Relaxed structures: NaTlO2

Hydrostatic pressure was applied to NaTlO2. The atoms and the lattice relaxed at each pressure.

NaTlO2 (R-3m), relaxed in PBEsol (VASP):
{"group": "R-3m", "cell": {"a": 3.368, "c": 16.48}, "sites": [["Na", "3b", 0, 0, 0.5], ["O", "6c", 0, 0, 0.2581], ["Tl", "3a", 0, 0, 0]]}

NaTlO2 (R-3m), at 1.5 GPa, relaxed in PBEsol (VASP):
{"group": "R-3m", "cell": {"a": 3.354, "c": 16.33}, "sites": [["Na", "3b", 0, 0, 0.5], ["O", "6c", 0, 0, 0.2574], ["Tl", "3a", 0, 0, 0]]}

NaTlO2 (R-3m), at 3 GPa, relaxed in PBEsol (VASP):
{"group": "R-3m", "cell": {"a": 3.34, "c": 16.188}, "sites": [["Na", "3b", 0, 0, 0.5], ["O", "6c", 0, 0, 0.2568], ["Tl", "3a", 0, 0, 0]]}

NaTlO2 (R-3m), at 4.5 GPa, relaxed in PBEsol (VASP):
{"group": "R-3m", "cell": {"a": 3.329, "c": 16.057}, "sites": [["Na", "3b", 0, 0, 0.5], ["O", "6c", 0, 0, 0.2562], ["Tl", "3a", 0, 0, 0]]}
